Monoclinic Ga4O3Se2S from first principles

This crystal was derived from Sc4O3S3 (R32; itself made from Al2O3 by substitution) by replacing 66.7% of the S by Se in an ordered pattern, then replacing Sc by Ga.

How was it computed?
Structure relaxed by PBE in a DFT program. Relaxed separately: the machine-learned potential MACE-MPA-0 and r2SCAN.

Computing times, on virtual CPUs of a shared Intel Xeon (Granite Rapids) server
Method | k-points | One run
PBE | 6×6×5 | 3 min on 1 CPU
r2SCAN | 6×6×5 | 1.7 min on 1 CPU
MACE-MPA-0 | n/a | under 1 s on 1 CPU
One run is the wall time to compute the 10-atom cell from scratch, at fixed geometry with those k-points, plus any analysis of its bands, orbitals and charges, which differs between methods.

An atom moved by 1.2 Å as the cell relaxed, so its bonds may not be those that it was built with. The formation energy's elemental references include the S8 molecule.

Where are the atoms?
The crystal is monoclinic (C2). Its primitive cell in JSON:
{"lattice_angstrom": [[3.0971, 5.296, -0.1166], [6.1351, 0.0342, -0.1166], [-2.9693, -1.7143, -5.9476]], "species": ["O", "O", "O", "Se", "Se", "S", "Ga", "Ga", "Ga", "Ga"], "fractional": [[0.9228, 0.6661, 0.0548], [0.3339, 0.0772, 0.9452], [0.8426, 0.1574, 0.0], [0.2821, 0.5302, 0.6941], [0.4698, 0.7179, 0.3059], [0.8018, 0.1982, 0.5], [0.9917, 0.9865, 0.2187], [0.0135, 0.0083, 0.7813], [0.5751, 0.7332, 0.0037], [0.2668, 0.4249, 0.9963]]}

What does the calculation predict?
Method | Band gap (eV) | Formation energy (eV/atom) | Volume per atom (Å³) | Bulk modulus (GPa)
PBE | 1.64 | −1.097 | 19.50 | n/a
MACE-MPA-0 | n/a | −1.176 | 19.36 | 31
r2SCAN | 2.29 | −1.256 | 18.46 | n/a

In PBE the gap is nearly direct; the valence edge is mainly Se p and S p.

What is known of its stability?
At 0 K, MACE-MPA-0 finds no imaginary vibration in a supercell of 80 atoms.